Relaxed structures: HfMoAs

Films of HfMoAs with (10-10) faces were cut to different thicknesses. Each has the bulk's composition, and bare surfaces. Indices refer to the conventional cell of the ordered crystal (P-62m). The in-plane lattice was held at the bulk's, and all atoms relaxed.

HfMoAs (P-62m), relaxed in PBEsol:
{"group": "P-62m", "cell": {"a": 7.044, "c": 3.448}, "sites": [["As", "1a", 0, 0, 0], ["As", "2d", "1/3", "2/3", 0.5], ["Hf", "3f", 0, 0.5991, 0], ["Mo", "3g", 0, 0.2561, 0.5]]}

The (10-10) surface of HfMoAs (P-62m), 6.1 Å film, relaxed in r2SCAN:
9
Lattice="7.0872 0 0 0 3.4747 0 0 0 17.8887" pbc="T T F"
Hf 4.966 0 6.708
As 0.04 1.737 6.848
Mo 2.655 1.737 7.378
Hf 0.671 0 8.944
As 3.454 0 8.944
Mo 5.357 1.737 8.944
Mo 2.655 1.737 10.51
As 0.04 1.737 11.041
Hf 4.966 0 11.181

The (10-10) surface of HfMoAs (P-62m), 6.1 Å film, relaxed in PBEsol:
9
Lattice="7.0435 0 0 0 3.4479 0 0 0 17.8887" pbc="T T F"
Hf 4.924 0 6.709
As 0.043 1.724 6.851
Mo 2.632 1.724 7.394
Hf 0.668 0 8.944
As 3.449 0 8.944
Mo 5.337 1.724 8.944
Mo 2.632 1.724 10.495
As 0.043 1.724 11.038
Hf 4.924 0 11.18

The (10-10) surface of HfMoAs (P-62m), 12.2 Å film, relaxed in r2SCAN:
18
Lattice="7.0872 0 0 0 3.4747 0 0 0 23.9886" pbc="T T F"
Hf 4.987 0 6.694
As 0.047 1.737 6.83
Mo 2.668 1.737 7.34
Hf 0.687 0 8.93
As 3.488 0 8.929
Mo 5.359 1.737 8.928
Mo 2.631 1.737 10.499
As 7.084 1.737 10.974
Hf 4.943 0 11.37
Hf 1.399 0 12.619
As 3.54 1.737 13.015
Mo 6.175 1.737 13.489
Hf 4.23 0 15.059
As 7.031 0 15.06
Mo 1.815 1.737 15.061
Mo 6.211 1.737 16.648
As 3.59 1.737 17.159
Hf 1.443 0 17.295

The (10-10) surface of HfMoAs (P-62m), 12.2 Å film, relaxed in PBEsol:
18
Lattice="7.0435 0 0 0 3.4479 0 0 0 23.9886" pbc="T T F"
Hf 4.943 0 6.711
As 0.048 1.724 6.852
Mo 2.641 1.724 7.378
Mo 5.332 1.724 8.939
Hf 0.68 0 8.954
As 3.475 0 8.951
Mo 2.617 1.724 10.51
As 7.042 1.724 10.981
Hf 4.919 0 11.376
Hf 1.397 0 12.613
As 3.52 1.724 13.007
Mo 6.139 1.724 13.479
Hf 4.201 0 15.035
As 6.997 0 15.037
Mo 1.81 1.724 15.049
Mo 6.163 1.724 16.611
As 3.57 1.724 17.137
Hf 1.421 0 17.277

The (10-10) surface of HfMoAs (P-62m), 18.3 Å film, relaxed in r2SCAN:
27
Lattice="7.0872 0 0 0 3.4747 0 0 0 30.0886" pbc="T T F"
Hf 4.993 0 6.678
As 0.054 1.737 6.813
Mo 2.673 1.737 7.323
Hf 0.695 0 8.911
As 3.497 0 8.914
Mo 5.366 1.737 8.912
Mo 2.637 1.737 10.478
As 0.005 1.737 10.957
Hf 4.947 0 11.363
Hf 1.409 0 12.603
As 3.529 1.737 12.998
Mo 6.165 1.737 13.469
Hf 4.236 0 15.044
As 7.068 0 15.044
Mo 1.8 1.737 15.044
Mo 6.165 1.737 16.62
As 3.529 1.737 17.09
Hf 1.409 0 17.486
Hf 4.947 0 18.725
As 0.005 1.737 19.132
Mo 2.637 1.737 19.611
Hf 0.695 0 21.177
As 3.497 0 21.175
Mo 5.366 1.737 21.177
Mo 2.673 1.737 22.766
As 0.054 1.737 23.276
Hf 4.993 0 23.411

The (10-10) surface of HfMoAs (P-62m), 18.3 Å film, relaxed in PBEsol:
27
Lattice="7.0435 0 0 0 3.4479 0 0 0 30.0886" pbc="T T F"
Hf 4.947 0 6.713
As 0.053 1.724 6.853
Mo 2.647 1.724 7.379
Mo 5.337 1.724 8.944
Hf 0.686 0 8.953
As 3.482 0 8.953
Mo 2.622 1.724 10.508
As 0.005 1.724 10.983
Hf 4.921 0 11.387
Hf 1.406 0 12.609
As 3.511 1.724 13.011
Mo 6.13 1.724 13.479
Hf 4.207 0 15.044
As 7.029 0 15.044
Mo 1.792 1.724 15.044
Mo 6.13 1.724 16.609
As 3.511 1.724 17.078
Hf 1.406 0 17.479
Hf 4.921 0 18.702
As 0.005 1.724 19.106
Mo 2.622 1.724 19.581
Hf 0.686 0 21.135
As 3.482 0 21.135
Mo 5.337 1.724 21.145
Mo 2.647 1.724 22.71
As 0.053 1.724 23.235
Hf 4.947 0 23.376
